Relaxed structures: Hg4CdSe2Te3

Biaxial strain was applied to Hg4CdSe2Te3 in the (010) plane. Positive strain is tensile. Indices refer to the conventional cell of the ordered crystal (Imm2). On the tetragonal axes of the simpler crystal in which Cd and Hg aren't told apart, (010) is of the type {100}. The atoms and the rest of the lattice relaxed, so that the only stress is the imposed one.

Hg4CdSe2Te3 (Imm2), relaxed in HSE06 (our DFT code):
{"group": "Imm2", "cell": {"a": 4.542, "b": 4.543, "c": 31.827}, "sites": [["Cd", "2b", 0, 0.5, 0.7915], ["Hg", "2b", 0, 0.5, 0.0027], ["Hg", "2b", 0, 0.5, 0.2001], ["Hg", "2b", 0, 0.5, 0.397], ["Hg", "2b", 0, 0.5, 0.6079], ["Se", "2a", 0, 0, 0.1545], ["Se", "2a", 0, 0, 0.7463], ["Te", "2a", 0, 0, 0.3443], ["Te", "2a", 0, 0, 0.5556], ["Te", "2a", 0, 0, 0.95]]}

Hg4CdSe2Te3 (Imm2), -1% biaxial strain in the (010) plane, relaxed in r2SCAN (our DFT code):
{"group": "Imm2", "cell": {"a": 4.508, "b": 4.6, "c": 31.43}, "sites": [["Cd", "2b", 0, 0.5, 0.2087], ["Hg", "2b", 0, 0.5, 0.3909], ["Hg", "2b", 0, 0.5, 0.6029], ["Hg", "2b", 0, 0.5, 0.7992], ["Hg", "2b", 0, 0.5, 0.9966], ["Se", "2a", 0, 0, 0.3455], ["Se", "2a", 0, 0, 0.7542], ["Te", "2a", 0, 0, 0.1568], ["Te", "2a", 0, 0, 0.5506], ["Te", "2a", 0, 0, 0.9445]]}

Hg4CdSe2Te3 (Imm2), -1% biaxial strain in the (010) plane, relaxed in PBEsol (our DFT code):
{"group": "Imm2", "cell": {"a": 4.466, "b": 4.557, "c": 31.16}, "sites": [["Cd", "2b", 0, 0.5, 0.2085], ["Hg", "2b", 0, 0.5, 0.391], ["Hg", "2b", 0, 0.5, 0.6028], ["Hg", "2b", 0, 0.5, 0.7991], ["Hg", "2b", 0, 0.5, 0.9967], ["Se", "2a", 0, 0, 0.3457], ["Se", "2a", 0, 0, 0.7541], ["Te", "2a", 0, 0, 0.1567], ["Te", "2a", 0, 0, 0.5507], ["Te", "2a", 0, 0, 0.9447]]}

Hg4CdSe2Te3 (Imm2), -1% biaxial strain in the (010) plane, relaxed in HSE06 (our DFT code):
{"group": "Imm2", "cell": {"a": 4.497, "b": 4.583, "c": 31.509}, "sites": [["Cd", "2a", 0, 0, 0.2083], ["Hg", "2a", 0, 0, 0.3916], ["Hg", "2a", 0, 0, 0.6026], ["Hg", "2a", 0, 0, 0.7995], ["Hg", "2a", 0, 0, 0.9969], ["Se", "2b", 0, 0.5, 0.3458], ["Se", "2b", 0, 0.5, 0.7542], ["Te", "2b", 0, 0.5, 0.1561], ["Te", "2b", 0, 0.5, 0.5504], ["Te", "2b", 0, 0.5, 0.9447]]}

Hg4CdSe2Te3 (Imm2), -0.5% biaxial strain in the (010) plane, relaxed in r2SCAN (our DFT code):
{"group": "Imm2", "cell": {"a": 4.531, "b": 4.578, "c": 31.589}, "sites": [["Cd", "2b", 0, 0.5, 0.2088], ["Hg", "2b", 0, 0.5, 0.3912], ["Hg", "2b", 0, 0.5, 0.6031], ["Hg", "2b", 0, 0.5, 0.7994], ["Hg", "2b", 0, 0.5, 0.9969], ["Se", "2a", 0, 0, 0.3453], ["Se", "2a", 0, 0, 0.754], ["Te", "2a", 0, 0, 0.1566], ["Te", "2a", 0, 0, 0.5504], ["Te", "2a", 0, 0, 0.9443]]}

Hg4CdSe2Te3 (Imm2), -0.5% biaxial strain in the (010) plane, relaxed in PBEsol (our DFT code):
{"group": "Imm2", "cell": {"a": 4.489, "b": 4.535, "c": 31.317}, "sites": [["Cd", "2a", 0, 0, 0.2086], ["Hg", "2a", 0, 0, 0.3913], ["Hg", "2a", 0, 0, 0.6031], ["Hg", "2a", 0, 0, 0.7994], ["Hg", "2a", 0, 0, 0.997], ["Se", "2b", 0, 0.5, 0.3455], ["Se", "2b", 0, 0.5, 0.7539], ["Te", "2b", 0, 0.5, 0.1564], ["Te", "2b", 0, 0.5, 0.5504], ["Te", "2b", 0, 0.5, 0.9445]]}

Hg4CdSe2Te3 (Imm2), -0.5% biaxial strain in the (010) plane, relaxed in HSE06 (our DFT code):
{"group": "Imm2", "cell": {"a": 4.52, "b": 4.562, "c": 31.669}, "sites": [["Cd", "2b", 0, 0.5, 0.2084], ["Hg", "2b", 0, 0.5, 0.3918], ["Hg", "2b", 0, 0.5, 0.6028], ["Hg", "2b", 0, 0.5, 0.7997], ["Hg", "2b", 0, 0.5, 0.9971], ["Se", "2a", 0, 0, 0.3456], ["Se", "2a", 0, 0, 0.7539], ["Te", "2a", 0, 0, 0.1559], ["Te", "2a", 0, 0, 0.5502], ["Te", "2a", 0, 0, 0.9445]]}

Hg4CdSe2Te3 (Imm2), +0.5% biaxial strain in the (010) plane, relaxed in r2SCAN (our DFT code):
{"group": "Imm2", "cell": {"a": 4.533, "b": 4.576, "c": 31.907}, "sites": [["Cd", "2b", 0, 0.5, 0.7909], ["Hg", "2b", 0, 0.5, 0.0026], ["Hg", "2b", 0, 0.5, 0.2001], ["Hg", "2b", 0, 0.5, 0.3965], ["Hg", "2b", 0, 0.5, 0.6082], ["Se", "2a", 0, 0, 0.155], ["Se", "2a", 0, 0, 0.7466], ["Te", "2a", 0, 0, 0.344], ["Te", "2a", 0, 0, 0.5561], ["Te", "2a", 0, 0, 0.9501]]}

Hg4CdSe2Te3 (Imm2), +0.5% biaxial strain in the (010) plane, relaxed in PBEsol (our DFT code):
{"group": "Imm2", "cell": {"a": 4.49, "b": 4.534, "c": 31.632}, "sites": [["Cd", "2a", 0, 0, 0.7911], ["Hg", "2a", 0, 0, 0.0025], ["Hg", "2a", 0, 0, 0.2002], ["Hg", "2a", 0, 0, 0.3965], ["Hg", "2a", 0, 0, 0.6081], ["Se", "2b", 0, 0.5, 0.1549], ["Se", "2b", 0, 0.5, 0.7466], ["Te", "2b", 0, 0.5, 0.3442], ["Te", "2b", 0, 0.5, 0.5559], ["Te", "2b", 0, 0.5, 0.95]]}

Hg4CdSe2Te3 (Imm2), +0.5% biaxial strain in the (010) plane, relaxed in HSE06 (our DFT code):
{"group": "Imm2", "cell": {"a": 4.523, "b": 4.566, "c": 31.987}, "sites": [["Cd", "2a", 0, 0, 0.7914], ["Hg", "2a", 0, 0, 0.0025], ["Hg", "2a", 0, 0, 0.2], ["Hg", "2a", 0, 0, 0.3968], ["Hg", "2a", 0, 0, 0.6077], ["Se", "2b", 0, 0.5, 0.1546], ["Se", "2b", 0, 0.5, 0.7465], ["Te", "2b", 0, 0.5, 0.3446], ["Te", "2b", 0, 0.5, 0.5558], ["Te", "2b", 0, 0.5, 0.9502]]}

Hg4CdSe2Te3 (Imm2), +1% biaxial strain in the (010) plane, relaxed in r2SCAN (our DFT code):
{"group": "Imm2", "cell": {"a": 4.512, "b": 4.599, "c": 32.065}, "sites": [["Cd", "2a", 0, 0, 0.7908], ["Hg", "2a", 0, 0, 0.0024], ["Hg", "2a", 0, 0, 0.1999], ["Hg", "2a", 0, 0, 0.3963], ["Hg", "2a", 0, 0, 0.608], ["Se", "2b", 0, 0.5, 0.1552], ["Se", "2b", 0, 0.5, 0.7468], ["Te", "2b", 0, 0.5, 0.3442], ["Te", "2b", 0, 0.5, 0.5562], ["Te", "2b", 0, 0.5, 0.9502]]}

Hg4CdSe2Te3 (Imm2), +1% biaxial strain in the (010) plane, relaxed in PBEsol (our DFT code):
{"group": "Imm2", "cell": {"a": 4.47, "b": 4.557, "c": 31.79}, "sites": [["Cd", "2b", 0, 0.5, 0.791], ["Hg", "2b", 0, 0.5, 0.0023], ["Hg", "2b", 0, 0.5, 0.2], ["Hg", "2b", 0, 0.5, 0.3964], ["Hg", "2b", 0, 0.5, 0.6078], ["Se", "2a", 0, 0, 0.155], ["Se", "2a", 0, 0, 0.7469], ["Te", "2a", 0, 0, 0.3444], ["Te", "2a", 0, 0, 0.556], ["Te", "2a", 0, 0, 0.9502]]}

Hg4CdSe2Te3 (Imm2), +1% biaxial strain in the (010) plane, relaxed in SOGGA (VASP):
{"group": "Imm2", "cell": {"a": 4.455, "b": 4.544, "c": 31.674}, "sites": [["Cd", "2b", 0, 0.5, 0.7911], ["Hg", "2b", 0, 0.5, 0.0022], ["Hg", "2b", 0, 0.5, 0.1999], ["Hg", "2b", 0, 0.5, 0.3965], ["Hg", "2b", 0, 0.5, 0.6077], ["Se", "2a", 0, 0, 0.1549], ["Se", "2a", 0, 0, 0.7469], ["Te", "2a", 0, 0, 0.3446], ["Te", "2a", 0, 0, 0.556], ["Te", "2a", 0, 0, 0.9503]]}

Hg4CdSe2Te3 (Imm2), +1% biaxial strain in the (010) plane, relaxed in HSE06 (our DFT code):
{"group": "Imm2", "cell": {"a": 4.503, "b": 4.588, "c": 32.146}, "sites": [["Cd", "2b", 0, 0.5, 0.7912], ["Hg", "2b", 0, 0.5, 0.0023], ["Hg", "2b", 0, 0.5, 0.1998], ["Hg", "2b", 0, 0.5, 0.3966], ["Hg", "2b", 0, 0.5, 0.6076], ["Se", "2a", 0, 0, 0.1548], ["Se", "2a", 0, 0, 0.7467], ["Te", "2a", 0, 0, 0.3448], ["Te", "2a", 0, 0, 0.5559], ["Te", "2a", 0, 0, 0.9503]]}

Hg4CdSe2Te3 (Imm2), +1% biaxial strain in the (010) plane, other dimensions held, relaxed in r2SCAN (our DFT code):
{"group": "Imm2", "cell": {"a": 4.556, "b": 4.599, "c": 32.065}, "sites": [["Cd", "2a", 0, 0, 0.7909], ["Hg", "2a", 0, 0, 0.0026], ["Hg", "2a", 0, 0, 0.2001], ["Hg", "2a", 0, 0, 0.3965], ["Hg", "2a", 0, 0, 0.6082], ["Se", "2b", 0, 0.5, 0.155], ["Se", "2b", 0, 0.5, 0.7466], ["Te", "2b", 0, 0.5, 0.344], ["Te", "2b", 0, 0.5, 0.5561], ["Te", "2b", 0, 0.5, 0.9501]]}

Hg4CdSe2Te3 (Imm2), +1% biaxial strain in the (010) plane, other dimensions held, relaxed in PBEsol (our DFT code):
{"group": "Imm2", "cell": {"a": 4.513, "b": 4.557, "c": 31.79}, "sites": [["Cd", "2a", 0, 0, 0.7912], ["Hg", "2a", 0, 0, 0.0025], ["Hg", "2a", 0, 0, 0.2002], ["Hg", "2a", 0, 0, 0.3966], ["Hg", "2a", 0, 0, 0.608], ["Se", "2b", 0, 0.5, 0.1548], ["Se", "2b", 0, 0.5, 0.7466], ["Te", "2b", 0, 0.5, 0.3442], ["Te", "2b", 0, 0.5, 0.5558], ["Te", "2b", 0, 0.5, 0.95]]}

Hg4CdSe2Te3 (Imm2), +1% biaxial strain in the (010) plane, other dimensions held, relaxed in HSE06 (our DFT code):
{"group": "Imm2", "cell": {"a": 4.542, "b": 4.588, "c": 32.146}, "sites": [["Cd", "2b", 0, 0.5, 0.7914], ["Hg", "2b", 0, 0.5, 0.0025], ["Hg", "2b", 0, 0.5, 0.2], ["Hg", "2b", 0, 0.5, 0.3968], ["Hg", "2b", 0, 0.5, 0.6077], ["Se", "2a", 0, 0, 0.1546], ["Se", "2a", 0, 0, 0.7465], ["Te", "2a", 0, 0, 0.3446], ["Te", "2a", 0, 0, 0.5558], ["Te", "2a", 0, 0, 0.9502]]}
